Crystal record: Mn2NiHgAl4 (Pmmm)

This crystal was derived from Mn2NiZnAl4 (Pmmm; itself made from Al2MnCu by substitution) by replacing Zn by Hg.

How was it computed?
We optimised the atoms and lattice with plane-wave PBE in VASP, keeping the symmetry. We then ran r2SCAN (VASP) on the result. For comparison we relaxed it with the machine-learned potential PET-OMat-S.

Computing times, on virtual CPUs of a shared server
Method | k-points | One run
PBE (VASP) | 13×7×6 | 2.5 min on 6 CPUs
r2SCAN (VASP) | 13×7×6 | 5.8 min on 8 CPUs
PET-OMat-S | n/a | under 1 s on 1 CPU
One run is the wall time to compute the 8-atom cell from scratch, at fixed geometry with those k-points, plus any analysis of its bands, orbitals and charges, which differs between methods.

The density of states is a broadened average over interpolated bands, and can be 20% or more from the value at the Fermi level itself. The formation energy's elemental references include antiferromagnetic fcc Mn. Bulk Mn2NiHgAl4 was computed with parallel spins. At its relaxed geometry under PBE, one antiparallel start ends about 115 meV per magnetic atom higher, and no other order was tried.

Where are the atoms?
{"space_group": "Pmmm (No. 47)", "abc_angstrom": [2.861, 5.652, 7.099], "angles": [90, 90, 90], "sites": [["Al", "4u", 0, 0.2665, 0.2682], ["Mn", "1h", 0.5, 0.5, 0.5], ["Mn", "1d", 0.5, 0, 0.5], ["Ni", "1f", 0.5, 0.5, 0], ["Hg", "1b", 0.5, 0, 0]]}

What is known of its stability?
At 0 K, PET-OMat-S finds no imaginary vibration in a supercell of 64 atoms.

What does the calculation predict?
Property | Method and value
Formation energy (eV/atom) | PBE gives −0.153, PET-OMat-S gives −0.162
Spin moment per atom (μB) | PBE gives 0.53, r2SCAN gives 0.71
Volume per atom (Å³) | PBE gives 14.35, PET-OMat-S gives 14.33
Bulk modulus (GPa) | PET-OMat-S gives 117
Density of states at E_F (states/eV per atom) | PBE gives 0.48, r2SCAN gives 0.39

It has no band gap in PBE.